Ca2SiSe4 (P21/m)

Ca2SiSe4 was built from Sr2SiS4 (P21/m) by replacing Sr by Ca, then replacing S by Se.

We optimised the atoms and lattice with plane-wave HSE06 in VASP, keeping the symmetry. For comparison we relaxed it with r2SCAN (VASP) and the machine-learned potential MACE-MPA-0+D3(BJ).

Computing times, on virtual CPUs of a shared Intel Xeon server
Method | k-points | One run
HSE06 (VASP) | 3×3×3 | 9.2 min on 16 CPUs
r2SCAN (VASP) | 4×4×4 | 3.9 min on 4 CPUs
revTPSS (VASP) | 4×4×4 | 9.7 min on 2 CPUs
TM (VASP) | 4×4×4 | 48 min on 2 CPUs
M06 (VASP) | 2×2×2 | 4.5 min on 8 CPUs
MACE-MPA-0+D3(BJ) | n/a | under 1 s on 1 CPU
One run is the wall time to compute the 14-atom cell from scratch, at fixed geometry with those k-points, plus any analysis of its bands, orbitals and charges, which differs between methods. Semilocal runs correct the energies, forces and stresses of HSE06 (VASP) for a coarse k-mesh, and a single run's time leaves them out.

A machine-learned potential finds that this structure, once disturbed, distorts and gains at least 18 meV per atom. The HSE06 k-mesh is coarse, which can put its gap about 0.05 eV off.

The crystal is monoclinic (P21/m). Its primitive cell in extended XYZ format, in Å:
14
Lattice="6.77 0 0.1113 0 6.9456 0 -2.5149 0 7.6199" pbc="T T T"
Si 4.672 1.736 1.551
Si -0.417 5.209 6.181
Se 2.93 1.736 2.975
Se 1.325 5.209 4.756
Se 1.655 1.736 6.988
Se 2.6 5.209 0.743
Se -1.806 3.478 5.698
Se 6.061 3.467 2.033
Se 6.061 0.006 2.033
Se -1.806 6.94 5.698
Ca 1.406 1.736 0.454
Ca 2.849 5.209 7.277
Ca 0.223 1.736 4.293
Ca 4.032 5.209 3.439

Ca has 6 Se at 2.95 to 3.10 Å; Si has 4 Se at 2.24 to 2.27 Å.

At 0 K, MACE-MPA-0+D3(BJ) finds it unstable, with imaginary vibration at the zone centre (down to 58i cm⁻¹).

Property | HSE06 | r2SCAN | MACE-MPA-0+D3(BJ)
Band gap (eV) | 2.91 | 2.37 | n/a
Formation energy (eV/atom) | −1.431 | −1.493 | −1.369
Volume per atom (Å³) | 25.73 | 25.69 | 24.80
Harmonic-mean electron mass (m_e) | n/a | 0.628 | n/a
Harmonic-mean hole mass (m_e) | n/a | 0.58 | n/a

In HSE06 the gap is indirect; the valence edge is mainly Se p.